Hf5ZrC2 (C2)

Hf5ZrC2 was built from Zr3O (R-3c) by replacing 83.3% of the Zr by Hf in an ordered pattern, then replacing O by C.

We optimised the atoms and lattice with plane-wave r2SCAN in VASP, keeping the symmetry. We then ran BEEF-vdW (VASP) on the result. For comparison we relaxed it with PBEsol (VASP) and the machine-learned potential SevenNet-0.

Computing times, on virtual CPUs of a shared Intel Xeon server
Method | k-points | One run
r2SCAN (VASP) | 8×8×8 | not given
r2SCAN (GPAW) | 8×8×8 | 21 min on 8 CPUs
PBEsol (VASP) | 8×8×8 | not given
BEEF-vdW (VASP) | 8×8×8 | not given
SevenNet-0 | n/a | under 1 s on 1 CPU
One run is the wall time to compute the 8-atom cell from scratch, at fixed geometry with those k-points, plus any analysis of its bands, orbitals and charges, which differs between methods.

The formation energy's elemental references include diamond-cubic C. BEEF-vdW is a GGA with nonlocal correlation for dispersion forces, fitted with surface chemistry in mind. The density of states is a broadened average over interpolated bands, and can be 20% or more from the value at the Fermi level itself.

data_Hf5ZrC2
_symmetry_space_group_name_H-M 'C2'
_symmetry_Int_Tables_number 5
_cell_length_a 9.807
_cell_length_b 5.626
_cell_length_c 6.181
_cell_angle_alpha 90
_cell_angle_beta 121.56
_cell_angle_gamma 90
loop_
_atom_site_label
_atom_site_fract_x
_atom_site_fract_y
_atom_site_fract_z
C1 0.2525 0.2512 0.2522
Hf1 0.1713 0.4235 0.4989
Hf2 0.3289 0.0759 0.0014
Hf3 0 0.9097 0.5
Zr1 0 0.089 0

Property | r2SCAN | PBEsol | SevenNet-0 | BEEF-vdW
Formation energy (eV/atom) | −0.528 | −0.462 | −0.526 | n/a
Volume per atom (Å³) | 18.16 | 17.70 | 18.91 | n/a
Bulk modulus (GPa) | n/a | n/a | 79 | n/a
Density of states at E_F (states/eV per atom) | 0.64 | 0.74 | n/a | 0.74

It has no band gap in r2SCAN, and the states at the Fermi level are mainly Hf d.

At 0 K, SevenNet-0 finds no imaginary vibration in a supercell of 64 atoms.